Relaxed structures: AlIn5N6

In AlIn5N6, a fraction x of the In atoms was replaced by Ga. Every composition used one cell of 12 atoms with 5 of these sites, and the atoms and the lattice relaxed.

AlIn2Ga3N6 (Cm), relaxed in PBE (VASP):
{"group": "Cm", "cell": {"a": 5.753, "b": 9.969, "c": 5.407, "beta": 90.07}, "sites": [["Al", "2a", 0.327, 0, 0.0036], ["Ga", "2a", 0.0025, 0, 0.4992], ["Ga", "4b", 0.3371, 0.3367, 0.0033], ["In", "4b", 0.4984, 0.1653, 0.5018], ["N", "2a", 0.0098, 0, 0.8709], ["N", "2a", 0.3086, 0, 0.3525], ["N", "4b", 0.3452, 0.3452, 0.3651], ["N", "4b", 0.4953, 0.1619, 0.9067]]}
